Tetragonal Rb2CuBiCl6 from first principles

This crystal was derived from Rb2AgBiCl6 (P4/mmm; itself made from CsCdCl3 by substitution) by replacing Ag by Cu.

VASP relaxed the cell in PBE, with PBE PAW potentials (Cl, Cu, Rb_sv, Bi_d), a 520 eV cutoff, Gaussian smearing of 0.1 eV. A copy was also relaxed with the machine-learned potential PET-MAD-S 1.6.

Computing times, on virtual CPUs of a shared server
Method | k-points | One run
PBE (VASP) | 6×6×3 | 4.5 min on 1 CPU
SCAN (VASP) | 6×6×3 | 12 min on 2 CPUs
PET-MAD-S 1.6 | n/a | under 1 s on 1 CPU
One run is the wall time to compute the 10-atom cell from scratch, at fixed geometry with those k-points, plus any analysis of its bands, orbitals and charges, which differs between methods.

A machine-learned potential finds that this structure, once disturbed, distorts and gains at least 74 meV per atom. The density of states is a broadened average over interpolated bands, and can be 20% or more from the value at the Fermi level itself. The orbitals' densities at the program's own Fermi level add up to more than the PBE density of states. Two such values in three are over 10% too low, and some by half.

Method | Formation energy (eV/atom) | Volume per atom (Å³) | Bulk modulus (GPa) | Density of states at E_F (states/eV per atom)
PBE | −1.235 | 30.47 | n/a | 0.17
PET-MAD-S 1.6 | −1.439 | 29.26 | 31 | n/a

It has no band gap in PBE, and the states at the Fermi level are mainly Cu d and Bi p. With 7×7×4 k-points in place of 6×6×3, PBE gives a density of states at E_F of 0.24 states/eV per atom.

At 0 K, PET-MAD-S 1.6 finds it unstable, with imaginary vibration at the zone centre (down to 93i cm⁻¹).

The crystal is tetragonal (P4/mmm). Its primitive cell in extended XYZ format, in Å:
10
Lattice="5.3909 0 0 0 5.3909 0 0 0 10.4837" pbc="T T T"
Cl 2.695 2.695 7.757
Cl 2.695 0 0
Cl 0 2.695 0
Cl 2.695 2.695 2.727
Cl 2.695 0 5.242
Cl 0 2.695 5.242
Rb 0 0 7.27
Rb 0 0 3.214
Cu 2.695 2.695 5.242
Bi 2.695 2.695 0